Relaxed structures: CoNiCu

The crystal structure of CoNiCu was changed from P4/nmm to P3m1 or I4mm. The composition was held, and the atoms and the lattice relaxed within each structure's symmetry.

CoNiCu (P4/nmm), spin-polarized, relaxed in r2SCAN (VASP):
{"group": "P4/nmm", "origin": 2, "cell": {"a": 2.496, "c": 10.488}, "sites": [["Co", "2c", 0.25, 0.25, 0.918], ["Cu", "2c", 0.25, 0.25, 0.5865], ["Ni", "2c", 0.25, 0.25, 0.2435]]}

CoNiCu (P3m1), spin-polarized, relaxed in r2SCAN (VASP):
{"group": "P3m1", "cell": {"a": 2.478, "c": 6.188}, "sites": [["Co", "1a", 0, 0, 0.9997], ["Cu", "1c", "2/3", "1/3", 0.6587], ["Ni", "1b", "1/3", "2/3", 0.3222]]}

CoNiCu (I4mm), spin-polarized, relaxed in r2SCAN (VASP):
{"group": "I4mm", "cell": {"a": 2.471, "c": 10.731}, "sites": [["Co", "2a", 0, 0, 0.9995], ["Cu", "2a", 0, 0, 0.3269], ["Ni", "2a", 0, 0, 0.6581]]}
